Relaxed structures: CdZn5O6

Biaxial strain was applied to CdZn5O6 in the (0001) plane. Positive strain is tensile. Indices refer to the conventional cell of the ordered crystal (P3m1). The atoms and the rest of the lattice relaxed, so that the only stress is the imposed one.

CdZn5O6 (P3m1), +0.5% biaxial strain in the (0001) plane, relaxed in PBE (VASP):
{"group": "P3m1", "cell": {"a": 3.348, "c": 16.292}, "sites": [["Cd", "1a", 0, 0, 0.8298], ["O", "1a", 0, 0, 0.0495], ["O", "1a", 0, 0, 0.3708], ["O", "1a", 0, 0, 0.6918], ["O", "1b", "1/3", "2/3", 0.2101], ["O", "1b", "1/3", "2/3", 0.5312], ["O", "1b", "1/3", "2/3", 0.8904], ["Zn", "1a", 0, 0, 0.1725], ["Zn", "1a", 0, 0, 0.4938], ["Zn", "1b", "1/3", "2/3", 0.012], ["Zn", "1b", "1/3", "2/3", 0.3332], ["Zn", "1b", "1/3", "2/3", 0.6543]]}

CdZn5O6 (P3m1), +1% biaxial strain in the (0001) plane, relaxed in PBE (VASP):
{"group": "P3m1", "cell": {"a": 3.364, "c": 16.22}, "sites": [["Cd", "1a", 0, 0, 0.8304], ["O", "1a", 0, 0, 0.0492], ["O", "1a", 0, 0, 0.3703], ["O", "1a", 0, 0, 0.6915], ["O", "1b", "1/3", "2/3", 0.2098], ["O", "1b", "1/3", "2/3", 0.5308], ["O", "1b", "1/3", "2/3", 0.8901], ["Zn", "1a", 0, 0, 0.1728], ["Zn", "1a", 0, 0, 0.494], ["Zn", "1b", "1/3", "2/3", 0.0124], ["Zn", "1b", "1/3", "2/3", 0.3334], ["Zn", "1b", "1/3", "2/3", 0.6546]]}

CdZn5O6 (P3m1), +1% biaxial strain in the (0001) plane, other dimensions held, relaxed in PBE (VASP):
{"group": "P3m1", "cell": {"a": 3.364, "c": 16.366}, "sites": [["Cd", "1a", 0, 0, 0.8301], ["O", "1a", 0, 0, 0.0495], ["O", "1a", 0, 0, 0.3708], ["O", "1a", 0, 0, 0.6919], ["O", "1b", "1/3", "2/3", 0.2101], ["O", "1b", "1/3", "2/3", 0.5313], ["O", "1b", "1/3", "2/3", 0.8902], ["Zn", "1a", 0, 0, 0.1724], ["Zn", "1a", 0, 0, 0.4938], ["Zn", "1b", "1/3", "2/3", 0.0118], ["Zn", "1b", "1/3", "2/3", 0.3331], ["Zn", "1b", "1/3", "2/3", 0.6543]]}
